Relaxed structures: PtGaSi

Superlattices of PtGaSi and PtInSi were built with (100) interfaces. Each has n planes of Ga and then n of In, and n was varied. Indices refer to the conventional cell of the ordered crystal (P4/nmm). Each stands free: its atoms and lattice relaxed, so the two kinds of layer share one in-plane lattice. The two pure crystals are given unstrained, in the same structure.

PtGaSi (P4/nmm), relaxed in r2SCAN (VASP):
{"group": "P4/nmm", "origin": 2, "cell": {"a": 4.105, "c": 5.922}, "sites": [["Ga", "2a", 0.25, 0.75, 0], ["Pt", "2c", 0.25, 0.25, 0.7235], ["Si", "2b", 0.25, 0.75, 0.5]]}

PtGaSi (P4/nmm), relaxed in PBEsol (VASP):
{"group": "P4/nmm", "origin": 2, "cell": {"a": 4.094, "c": 5.926}, "sites": [["Ga", "2a", 0.25, 0.75, 0], ["Pt", "2c", 0.25, 0.25, 0.724], ["Si", "2b", 0.25, 0.75, 0.5]]}

Pt2InGaSi2 (P-4m2), 1 + 1 superlattice, relaxed in PBEsol (VASP):
{"group": "P-4m2", "cell": {"a": 4.161, "c": 6.111}, "sites": [["Ga", "1b", 0.5, 0.5, 0], ["In", "1a", 0, 0, 0], ["Pt", "2g", 0, 0.5, 0.2905], ["Si", "1c", 0.5, 0.5, 0.5], ["Si", "1d", 0, 0, 0.5]]}

Pt2InGaSi2 (P21/m), 2 + 2 superlattice, relaxed in PBEsol (VASP):
{"group": "P2_1/m", "cell": {"a": 5.996, "b": 4.206, "c": 8.363, "beta": 90.1}, "sites": [["Ga", "2e", 0.001, 0.75, 0.1203], ["In", "2e", 0.0044, 0.75, 0.6291], ["Pt", "2e", 0.278, 0.25, 0.1165], ["Pt", "2e", 0.302, 0.25, 0.6307], ["Si", "2e", 0.4882, 0.75, 0.1209], ["Si", "2e", 0.4924, 0.25, 0.3695]]}

PtInSi (P4/nmm), relaxed in PBEsol (VASP):
{"group": "P4/nmm", "origin": 2, "cell": {"a": 4.259, "c": 6.11}, "sites": [["In", "2a", 0.25, 0.75, 0], ["Pt", "2c", 0.25, 0.25, 0.6978], ["Si", "2b", 0.25, 0.75, 0.5]]}
